Tetragonal Mn2AlSi from first principles

This crystal was derived from Mn2GaGe (I4mm) by replacing Ga by Al, then replacing Ge by Si.

Structure relaxed by r2SCAN in our DFT code. Relaxed separately: the hybrid HSE06 (our DFT code) and PBEsol (our DFT code).

Computing times, on virtual CPUs of a shared AMD EPYC server
Method | k-points | One run
r2SCAN (our DFT code) | 14×14×14 | 65 s on 1 CPU
PBEsol (our DFT code) | 14×14×14 | 37 s on 1 CPU
r2SCAN+rVV10 (VASP) | 14×14×14 | not given
OFR2 (VASP) | 14×14×14 | not given
HSE06 (our DFT code) | 11×11×11 | 46 s on 6 CPUs
RPA@r2SCAN (VASP) | n/a | not given
One run is the wall time to compute the 4-atom cell from scratch, at fixed geometry with those k-points, plus any analysis of its bands, orbitals and charges, which differs between methods. The RPA's time for a cell covers about twenty starts of its program, on the primitive cell and several k-meshes, which count as one run.

The properties listed below are for a state with no moment on Mn. The formation energy's elemental references include antiferromagnetic fcc Mn. HSE06 tends to make a metal's bands too wide and its moments too large, so a GGA is often nearer to measurement. The density of states is a broadened average over interpolated bands, and can be 20% or more from the value at the Fermi level itself.

Formation energy (eV/atom): r2SCAN gives −0.042, HSE06 gives 0.696, PBEsol gives −0.317
Volume per atom (Å³): r2SCAN gives 12.73, HSE06 gives 12.56, PBEsol gives 12.62
Bulk modulus (GPa): HSE06 gives 190, PBEsol gives 182
Density of states at E_F (states/eV per atom): r2SCAN gives 0.55, HSE06 gives 0.27, PBEsol gives 0.57
Shear modulus (GPa): HSE06 gives 122, PBEsol gives 102
Debye temperature from elasticity (K): HSE06 gives 670, PBEsol gives 616

It has no band gap in r2SCAN, and the states at the Fermi level are mainly Mn d. It has none in HSE06 either.

At 0 K, r2SCAN finds no imaginary vibration at the zone centre. The RPA's numerical error is about 5 meV per atom in a crystal with a clear gap and 15 in one without, or at times three times that, so it doesn't resolve smaller differences. Its formation energies count from magnetic elements whose own energies can be 0.1 to 0.2 eV per atom off. In RPA@r2SCAN (VASP), at the r2SCAN geometry, this crystal's formation energy from the elements is −0.222 eV/atom.

data_Mn2AlSi
_symmetry_space_group_name_H-M 'I4mm'
_symmetry_Int_Tables_number 107
_cell_length_a 2.7
_cell_length_b 2.7
_cell_length_c 13.968
_cell_angle_alpha 90
_cell_angle_beta 90
_cell_angle_gamma 90
loop_
_atom_site_label
_atom_site_fract_x
_atom_site_fract_y
_atom_site_fract_z
Mn1 0 0 0.0019
Mn2 0 0 0.5967
Al1 0 0 0.3836
Si1 0 0 0.2045